Relaxed structures: CsAuBr3

One point defect at a time was put into CsAuBr3: Cs vacancy; Au vacancy (4-fold site); Au vacancy (2-fold site). The perfect cell has 30 atoms. Its lattice was held, and the atoms relaxed.

CsAuBr3 (I4/mmm), relaxed in PBE (GPAW):
{"group": "I4/mmm", "cell": {"a": 7.935, "c": 11.806}, "sites": [["Au", "2a", 0, 0, 0], ["Au", "2b", 0, 0, 0.5], ["Br", "4e", 0, 0, 0.2907], ["Br", "8h", 0.2248, 0.2248, 0], ["Cs", "4d", 0, 0.5, 0.25]]}

A neutral Cs vacancy in CsAuBr3 (I4/mmm), 30-atom cell, relaxed in PBE (GPAW):
{"group": "I-4m2", "cell": {"a": 7.935, "c": 35.419}, "sites": [["Au", "2c", 0, 0.5, 0.25], ["Au", "2d", 0, 0.5, 0.75], ["Au", "4f", 0, 0.5, 0.0827], ["Au", "4f", 0, 0.5, 0.5842], ["Br", "4f", 0, 0.5, 0.0135], ["Br", "4f", 0, 0.5, 0.1528], ["Br", "4f", 0, 0.5, 0.6803], ["Br", "8h", 0.2253, 0.2747, 0.25], ["Br", "16j", 0.2221, 0.2702, 0.5856], ["Cs", "2b", 0, 0, 0.5], ["Cs", "4e", 0, 0, 0.1625], ["Cs", "4e", 0, 0, 0.3347]]}

A neutral Au vacancy (4-fold site) in CsAuBr3 (I4/mmm), 30-atom cell, spin-polarized, relaxed in PBE (GPAW):
{"group": "Fmmm", "cell": {"a": 11.222, "b": 11.222, "c": 35.419}, "sites": [["Au", "4b", 0, 0, 0.5], ["Au", "8i", 0, 0, 0.164], ["Au", "8i", 0, 0, 0.3352], ["Br", "8g", 0.2262, 0, 0.5], ["Br", "8h", 0, 0.2496, 0.5], ["Br", "8i", 0, 0, 0.0941], ["Br", "8i", 0, 0, 0.2339], ["Br", "8i", 0, 0, 0.4276], ["Br", "16m", 0, 0.2249, 0.3346], ["Br", "16n", 0.225, 0, 0.3346], ["Cs", "8f", 0.25, 0.25, 0.25], ["Cs", "16j", 0.25, 0.25, 0.0797]]}

A neutral Au vacancy (2-fold site) in CsAuBr3 (I4/mmm), 30-atom cell, relaxed in PBE (GPAW):
{"group": "I4/mmm", "cell": {"a": 7.935, "c": 35.419}, "sites": [["Au", "2a", 0, 0, 0], ["Au", "4e", 0, 0, 0.1694], ["Au", "4e", 0, 0, 0.3353], ["Br", "4e", 0, 0, 0.0993], ["Br", "4e", 0, 0, 0.2394], ["Br", "4e", 0, 0, 0.4181], ["Br", "8h", 0.2222, 0.2222, 0], ["Br", "16m", 0.228, 0.228, 0.3315], ["Cs", "4d", 0, 0.5, 0.25], ["Cs", "8g", 0, 0.5, 0.0838]]}
